Relaxed structures: Pt3Al

In Pt3Al, one Pt atom in 24 (site 1 of 3) was replaced by Ni or Pd. All runs used one cell of 32 atoms, in which the atoms and the lattice relaxed.

Ni substituting for Pt (site 1 of 3) in Pt3Al (P4/mbm), 1 in 24, relaxed in PBEsol (VASP):
{"group": "Imm2", "cell": {"a": 7.637, "b": 15.716, "c": 7.683}, "sites": [["Al", "4d", 0, 0.1172, 0.5048], ["Al", "4d", 0, 0.1192, 0.9977], ["Al", "4d", 0, 0.3821, 0.5], ["Al", "4d", 0, 0.3822, 0.0005], ["Ni", "2a", 0, 0, 0.7415], ["Pt", "2a", 0, 0, 0.2624], ["Pt", "2b", 0, 0.5, 0.2622], ["Pt", "2b", 0, 0.5, 0.7387], ["Pt", "4c", 0.2317, 0, 0.9965], ["Pt", "4c", 0.245, 0.5, 0.0042], ["Pt", "4d", 0, 0.2503, 0.1919], ["Pt", "4d", 0, 0.251, 0.8059], ["Pt", "8e", 0.1925, 0.2503, 0.4988], ["Pt", "8e", 0.2444, 0.1255, 0.7495], ["Pt", "8e", 0.2497, 0.1263, 0.2497]]}

Pd substituting for Pt (site 1 of 3) in Pt3Al (P4/mbm), 1 in 24, relaxed in PBEsol (VASP):
{"group": "Imm2", "cell": {"a": 7.689, "b": 15.721, "c": 7.695}, "sites": [["Al", "4d", 0, 0.119, 0.5], ["Al", "4d", 0, 0.1193, 0.9998], ["Al", "4d", 0, 0.3811, 0.4989], ["Al", "4d", 0, 0.3813, 0.0008], ["Pd", "2b", 0, 0.5, 0.2633], ["Pt", "2a", 0, 0, 0.2643], ["Pt", "2a", 0, 0, 0.7358], ["Pt", "2b", 0, 0.5, 0.7348], ["Pt", "4c", 0.2352, 0.5, 0.0002], ["Pt", "4c", 0.2363, 0, 0.9993], ["Pt", "4d", 0, 0.2502, 0.1948], ["Pt", "4d", 0, 0.2508, 0.8061], ["Pt", "8e", 0.1944, 0.2499, 0.5003], ["Pt", "8e", 0.2496, 0.1266, 0.2499], ["Pt", "8e", 0.2499, 0.1266, 0.7504]]}
